Relaxed structures: B5P2AsSb2

In B5P2AsSb2, one Sb atom in 8 was replaced by Se or Bi. All runs used one cell of 40 atoms, in which the atoms and the lattice relaxed.

B5P2AsSb2 (C2), relaxed in r2SCAN+D3(BJ)-ATM:
{"group": "C2", "cell": {"a": 10.824, "b": 4.851, "c": 7.652, "beta": 134.92}, "sites": [["As", "2b", 0, 0.9455, 0.5], ["B", "2a", 0, 0.258, 0], ["B", "4c", 0.0762, 0.6876, 0.776], ["B", "4c", 0.1968, 0.1838, 0.5754], ["P", "4c", 0.1061, 0.4508, 0.3075], ["Sb", "4c", 0.1985, 0.9511, 0.1042]]}

Se substituting for Sb in B5P2AsSb2 (C2), 1 in 8, relaxed in r2SCAN:
40
Lattice="-5.4138 4.8422 -5.4073 -5.412 -4.8487 -5.415 -5.4208 -4.8401 5.4161" pbc="T T T"
B -9.832 -0.902 -7.704
B -7.446 -3.38 -6.575
B -7.452 1.509 -6.625
Sb -9.242 -2.204 -5.955
B -10.836 -3.685 -5.406
B -5.446 3.63 -5.401
Se -7.001 -4.617 -4.849
Sb -12.414 -2.188 -4.841
Sb -6.998 0.234 -4.847
B -8.737 -5.718 -4.217
B -14.205 -3.338 -4.2
B -8.796 -0.906 -4.2
P -4.903 -2.206 -3.77
P -10.317 0.242 -3.753
P -10.296 -4.595 -3.738
P -4.916 2.675 -3.733
B -11.803 -5.755 -3.106
B -6.414 -3.334 -3.143
B -6.399 1.532 -3.106
As -8.099 -6.985 -2.714
As -13.53 -4.585 -2.704
As -8.133 -2.171 -2.719
As -2.718 0.247 -2.689
B -9.852 -3.298 -2.273
B -4.457 -0.911 -2.301
P -5.926 -4.62 -1.675
P -11.371 -2.165 -1.653
P -5.941 0.232 -1.659
P -11.339 -7.051 -1.643
B -7.449 -5.748 -1.206
B -7.462 -0.926 -1.216
Sb -3.816 -2.173 -0.568
Sb -9.253 0.252 -0.571
Sb -9.245 -4.605 -0.547
B -10.832 -6.099 0.002
B -5.415 -3.657 -0.009
Sb -7.003 -2.184 0.569
B -8.803 -3.307 1.229
B -6.405 -5.724 2.296
B -4.429 -3.295 3.093

Se substituting for Sb in B5P2AsSb2 (C2), 1 in 8, relaxed in PBEsol:
40
Lattice="-5.3885 4.8199 -5.3824 -5.387 -4.8263 -5.3897 -5.3961 -4.8181 5.3914" pbc="T T T"
B -9.783 -0.897 -7.67
B -7.417 1.503 -6.595
B -7.405 -3.373 -6.534
Sb -9.2 -2.196 -5.928
B -10.786 -3.676 -5.38
B -5.433 3.618 -5.37
Se -6.966 -4.595 -4.825
Sb -12.353 -2.177 -4.817
Sb -6.963 0.233 -4.823
B -8.689 -5.681 -4.198
B -14.14 -3.323 -4.181
B -8.758 -0.902 -4.179
P -4.881 -2.198 -3.752
P -10.249 -4.573 -3.716
P -10.271 0.243 -3.735
P -4.895 2.665 -3.714
B -11.747 -5.728 -3.086
B -6.386 -3.327 -3.137
B -6.369 1.527 -3.086
As -8.061 -6.953 -2.702
As -13.466 -4.567 -2.692
As -8.095 -2.166 -2.708
As -2.708 0.244 -2.675
B -9.809 -3.278 -2.264
B -4.439 -0.907 -2.296
P -5.896 -4.598 -1.67
P -5.915 0.23 -1.653
P -11.287 -7.02 -1.636
P -11.319 -2.151 -1.645
B -7.412 -5.721 -1.2
B -7.427 -0.924 -1.213
Sb -3.8 -2.16 -0.564
Sb -9.214 0.251 -0.572
Sb -9.204 -4.582 -0.543
B -10.782 -6.076 0.002
B -5.39 -3.645 -0.012
Sb -6.969 -2.173 0.568
B -8.765 -3.29 1.227
B -6.376 -5.693 2.29
B -4.407 -3.275 3.071

Se substituting for Sb in B5P2AsSb2 (C2), 1 in 8, relaxed in r2SCAN+D3(BJ)-ATM:
40
Lattice="-5.3962 4.8264 -5.3897 -5.3944 -4.8326 -5.3971 -5.4034 -4.8243 5.3986" pbc="T T T"
B -9.799 -0.899 -7.679
B -7.42 -3.371 -6.55
B -7.428 1.504 -6.603
Sb -9.212 -2.197 -5.936
B -10.801 -3.674 -5.388
B -5.431 3.62 -5.382
Se -6.978 -4.601 -4.833
Sb -12.374 -2.181 -4.825
Sb -6.975 0.233 -4.831
B -8.706 -5.696 -4.203
B -14.159 -3.328 -4.186
B -8.768 -0.903 -4.186
P -4.887 -2.199 -3.758
P -10.262 -4.58 -3.725
P -10.284 0.242 -3.741
P -4.9 2.667 -3.721
B -11.765 -5.736 -3.094
B -6.394 -3.325 -3.135
B -6.379 1.528 -3.095
As -8.073 -6.962 -2.705
As -13.486 -4.571 -2.695
As -8.107 -2.166 -2.711
As -2.709 0.245 -2.68
B -9.82 -3.285 -2.266
B -4.443 -0.908 -2.295
P -5.907 -4.605 -1.67
P -5.922 0.231 -1.654
P -11.302 -7.028 -1.637
P -11.335 -2.157 -1.648
B -7.425 -5.729 -1.202
B -7.438 -0.924 -1.213
Sb -3.804 -2.165 -0.565
Sb -9.223 0.251 -0.57
Sb -9.215 -4.589 -0.544
B -10.797 -6.08 0.002
B -5.397 -3.646 -0.01
Sb -6.98 -2.176 0.567
B -8.775 -3.296 1.226
B -6.385 -5.704 2.29
B -4.414 -3.283 3.081

Se substituting for Sb in B5P2AsSb2 (C2), 1 in 8, relaxed in HSE06:
40
Lattice="-5.3893 4.8306 -5.3827 -5.3868 -4.8367 -5.3905 -5.3978 -4.8279 5.3936" pbc="T T T"
B -9.784 -0.901 -7.668
B -7.42 1.506 -6.594
B -7.41 -3.374 -6.536
Sb -9.2 -2.199 -5.929
B -10.786 -3.674 -5.38
B -5.43 3.626 -5.373
Se -6.968 -4.604 -4.826
Sb -12.357 -2.182 -4.817
Sb -6.966 0.234 -4.824
B -8.69 -5.702 -4.201
B -14.14 -3.329 -4.182
B -8.757 -0.904 -4.182
P -4.88 -2.201 -3.754
P -10.248 -4.583 -3.719
P -10.272 0.243 -3.736
P -4.895 2.669 -3.716
B -11.749 -5.741 -3.091
B -6.39 -3.329 -3.137
B -6.373 1.529 -3.09
As -8.063 -6.969 -2.7
As -13.469 -4.575 -2.692
As -8.098 -2.167 -2.706
As -2.707 0.245 -2.675
B -9.807 -3.286 -2.261
B -4.436 -0.911 -2.29
P -5.899 -4.609 -1.669
P -11.287 -7.033 -1.633
P -11.321 -2.158 -1.642
P -5.916 0.23 -1.649
B -7.416 -5.736 -1.198
B -7.432 -0.925 -1.207
Sb -3.799 -2.168 -0.565
Sb -9.215 0.252 -0.568
Sb -9.202 -4.591 -0.542
B -10.783 -6.081 0.004
B -5.392 -3.646 -0.012
Sb -6.972 -2.178 0.569
B -8.763 -3.299 1.228
B -6.38 -5.71 2.288
B -4.407 -3.283 3.078

Bi substituting for Sb in B5P2AsSb2 (C2), 1 in 8, relaxed in r2SCAN:
40
Lattice="-5.4345 4.8759 -5.4403 -5.4359 -4.8777 -5.4406 -5.4479 -4.8774 5.4523" pbc="T T T"
As -8.157 0.266 -8.157
B -9.896 -0.888 -7.752
B -7.498 -3.314 -6.71
B -7.479 1.52 -6.657
Sb -9.29 -2.189 -6.011
B -10.875 -3.695 -5.44
B -5.435 -1.257 -5.436
Bi -7.031 -4.637 -4.869
Sb -12.474 -2.205 -4.865
Sb -7.028 0.236 -4.872
B -8.88 -5.835 -4.202
B -14.273 -3.356 -4.206
B -8.824 -0.915 -4.217
P -10.37 -4.639 -3.766
P -4.914 -2.192 -3.756
P -10.356 0.237 -3.757
P -4.909 2.668 -3.767
B -11.872 -5.768 -3.124
B -6.417 -3.296 -3.075
B -11.861 -0.902 -3.124
B -6.426 1.542 -3.133
As -8.169 -7.061 -2.704
As -8.163 -2.163 -2.704
B -9.891 -3.346 -2.307
B -4.441 -0.887 -2.305
P -11.397 -7.066 -1.666
P -5.967 -4.635 -1.659
P -11.393 -2.21 -1.669
P -5.953 0.245 -1.673
B -7.496 -5.795 -1.21
B -7.479 -0.907 -1.209
Sb -9.292 -4.643 -0.561
Sb -3.854 -2.212 -0.569
Sb -9.278 0.233 -0.552
B -5.444 -3.704 0.011
B -10.832 -1.3 -0.005
Sb -7.035 -2.2 0.574
B -8.83 -3.361 1.22
As -8.159 -4.609 2.72
B -4.461 -3.345 3.15
